Tetragonal InSn2Se4 from first principles

The starting structure is a calculated one from the Alexandria database (agm005905766).

How was it computed?
r2SCAN: meta-GGA DFT (VASP), gave the structure
PBEsol: plane-wave DFT (GPAW), relaxed for itself
PET-MAD-S 1.6: machine-learned potential, relaxed for itself

Computing times, on virtual CPUs of a shared Intel Xeon server
Method | k-points | One run
r2SCAN (VASP) | 5×5×5 | not given
r2SCAN (GPAW) | 5×5×5 | 13 min on 8 CPUs
PBEsol (GPAW) | 5×5×5 | 3.1 min on 4 CPUs
MS-B86bl (VASP) | 5×5×5 | not given
HSE06 (VASP) | 6×6×6 | not given
PET-MAD-S 1.6 | n/a | under 1 s on 1 CPU
One run is the wall time to compute the 14-atom cell from scratch, at fixed geometry with those k-points, plus any analysis of its bands, orbitals and charges, which differs between methods. HSE06 (VASP) takes its exact exchange from every second k-point along each axis.

The density of states is a broadened average over interpolated bands, and can be 20% or more from the value at the Fermi level itself.

Where are the atoms?
data_InSn2Se4
_symmetry_space_group_name_H-M 'I-42d'
_symmetry_Int_Tables_number 122
_cell_length_a 9.949
_cell_length_b 9.949
_cell_length_c 8.129
_cell_angle_alpha 90
_cell_angle_beta 90
_cell_angle_gamma 90
loop_
_atom_site_label
_atom_site_fract_x
_atom_site_fract_y
_atom_site_fract_z
Se1 0.2433 0.0358 0.1221
In1 0 0 0
Sn1 0.25 0.2276 0.375

What is known of its stability?
At 0 K, PET-MAD-S 1.6 finds almost no stiffness against one strain.

What does the calculation predict?
Property | r2SCAN | PBEsol | PET-MAD-S 1.6
Formation energy (eV/atom) | −0.462 | −0.396 | −0.456
Volume per atom (Å³) | 28.73 | 27.55 | 28.73
Density of states within 0.4 eV of E_F (states/eV per atom) | 0.26 | 0.26 | n/a

It has no band gap in r2SCAN, and the states at the Fermi level are mainly Se p and Sn s. It has none in HSE06 either.